Relaxed structures: InGaAs2

The amount of Sn in InGaAs2 was varied, by putting it in place of one In atom in cells of 32 and 16 atoms. In each cell the atoms and the lattice relaxed.

Sn substituting for In in InGaAs2 (P-4m2), 12.5% Sn, relaxed in PBEsol (VASP):
{"group": "I-42m", "cell": {"a": 11.781, "c": 11.82}, "sites": [["As", "8i", 0.1253, 0.1253, 0.6344], ["As", "8i", 0.1258, 0.1258, 0.1351], ["As", "16j", 0.124, 0.3744, 0.3648], ["Ga", "16j", 0.0025, 0.2507, 0.7497], ["In", "2b", 0, 0, 0.5], ["In", "4c", 0, 0.5, 0], ["In", "8i", 0.2492, 0.2492, 0.4979], ["Sn", "2a", 0, 0, 0]]}

Sn substituting for In in InGaAs2 (P-4m2), 25% Sn, relaxed in PBEsol (VASP):
{"group": "I-4m2", "cell": {"a": 8.344, "c": 11.886}, "sites": [["As", "8i", 0, 0.2487, 0.3655], ["As", "8i", 0, 0.2534, 0.8636], ["Ga", "8h", 0.2471, 0.2529, 0.25], ["In", "2b", 0, 0, 0.5], ["In", "4f", 0, 0.5, 0.0029], ["Sn", "2a", 0, 0, 0]]}
